AlGaSSe2 (P43)

This crystal was derived from Ga2SSe2 (I41md) by making a 2 + 2 superlattice of Ga and Al (001) planes (on the ordered crystal's own axes), then rearranging the Al and Ga atoms into a pattern of space group P43.

Method
VASP relaxed the cell in HSE06, with PBE PAW potentials (Al, S, Ga_d, Se), a 450 eV cutoff, Gaussian smearing of 0.02 eV, 25% exact exchange screened at 0.2 1/Å, and energies, forces and stresses corrected to twice the k-points along each axis by r2SCAN's change. A copy was also relaxed with r2SCAN (VASP) and the machine-learned potential PET-OMat-S.

Computing times, on virtual CPUs of a shared AMD EPYC server
Method | k-points | One run
HSE06 (VASP) | 2×2×1 | 4.3 min on 6 CPUs
r2SCAN (VASP) | 3×3×2 | 4.6 min on 2 CPUs
PBEsol0 (VASP) | 2×2×1 | 4.4 min on 4 CPUs
PET-OMat-S | n/a | under 1 s on 1 CPU
One run is the wall time to compute the 20-atom cell from scratch, at fixed geometry with those k-points, plus any analysis of its bands, orbitals and charges, which differs between methods. Semilocal runs correct the energies, forces and stresses of HSE06 (VASP) for a coarse k-mesh, and a single run's time leaves them out.

The formation energy's elemental references include the S8 molecule. The HSE06 k-mesh is coarse, which can put its gap about 0.1 eV off.

Structure
{"space_group": "P43 (No. 78)", "abc_angstrom": [6.996, 6.996, 11.313], "angles": [90, 90, 90], "sites": [["S", "4a", 0.2488, 0.2479, 0.1375], ["Al", "4a", 0.5127, 0.249, 0.2443], ["Ga", "4a", 0.2489, 0.0155, 0.4971], ["Se", "4a", 0.2537, 0.006, 0.7116], ["Se", "4a", 0.5021, 0.2538, 0.457]]}

Properties
Property | Method and value
Band gap (eV) | HSE06 gives 3.20, r2SCAN gives 2.71
Formation energy (eV/atom) | HSE06 gives −0.872, r2SCAN gives −0.877, PET-OMat-S gives −0.747
Volume per atom (Å³) | HSE06 gives 27.69, r2SCAN gives 27.45, PET-OMat-S gives 28.48
Bulk modulus (GPa) | PET-OMat-S gives 27

In HSE06 the gap is direct in this ordered cell; the valence edge is mainly Se p.

Stability
At 0 K, PET-OMat-S finds no imaginary vibration in a supercell of 80 atoms.